Relaxed structures: WTl2OF5

In WTl2OF5, every Tl atom was replaced by Al, Ga or In. Each began in the structure of WTl2OF5, and the atoms and the lattice relaxed within its symmetry.

WTl2OF5 (I4mm), unstable to distortion according to a learned potential, relaxed in PBEsol (VASP):
{"group": "I4mm", "cell": {"a": 5.999, "c": 9.045}, "sites": [["F", "2a", 0, 0, 0.0157], ["F", "8c", 0.2295, 0.2295, 0.2109], ["O", "2a", 0, 0, 0.434], ["Tl", "4b", 0, 0.5, 0.4948], ["W", "2a", 0, 0, 0.2408]]}

WAl2OF5 (I4mm), unstable to distortion according to a learned potential, relaxed in PBEsol (VASP):
{"group": "I4mm", "cell": {"a": 5.675, "c": 9.34}, "sites": [["Al", "4b", 0, 0.5, 0.0317], ["F", "2a", 0, 0, 0.0168], ["F", "8c", 0.2413, 0.2413, 0.1959], ["O", "2a", 0, 0, 0.4232], ["W", "2a", 0, 0, 0.2371]]}

WGa2OF5 (I4mm), unstable to distortion according to a learned potential, relaxed in PBEsol (VASP):
{"group": "I4mm", "cell": {"a": 5.675, "c": 9.244}, "sites": [["F", "2a", 0, 0, 0.0151], ["F", "8c", 0.2408, 0.2408, 0.2004], ["Ga", "4b", 0, 0.5, 0.0217], ["O", "2a", 0, 0, 0.4263], ["W", "2a", 0, 0, 0.2377]]}

WIn2OF5 (I4mm), unstable to distortion according to a learned potential, relaxed in PBEsol (VASP):
{"group": "I4mm", "cell": {"a": 5.917, "c": 9.31}, "sites": [["F", "2a", 0, 0, 0.0189], ["F", "8c", 0.232, 0.232, 0.2055], ["In", "4b", 0, 0.5, 0.0087], ["O", "2a", 0, 0, 0.4266], ["W", "2a", 0, 0, 0.239]]}

WAl2OF5 (I4mm), held on the lattice of WTl2OF5, relaxed in r2SCAN (VASP):
{"group": "I4mm", "cell": {"a": 6.041, "c": 8.981}, "sites": [["Al", "4b", 0, 0.5, 0.0371], ["F", "2a", 0, 0, 0.0082], ["F", "8c", 0.2292, 0.2292, 0.1954], ["O", "2a", 0, 0, 0.4261], ["W", "2a", 0, 0, 0.2335]]}

WAl2OF5 (I4mm), held on the lattice of WTl2OF5, relaxed in PBEsol (VASP):
{"group": "I4mm", "cell": {"a": 5.998, "c": 9.048}, "sites": [["Al", "4b", 0, 0.5, 0.0436], ["F", "2a", 0, 0, 0.0079], ["F", "8c", 0.231, 0.231, 0.1938], ["O", "2a", 0, 0, 0.4226], ["W", "2a", 0, 0, 0.2309]]}
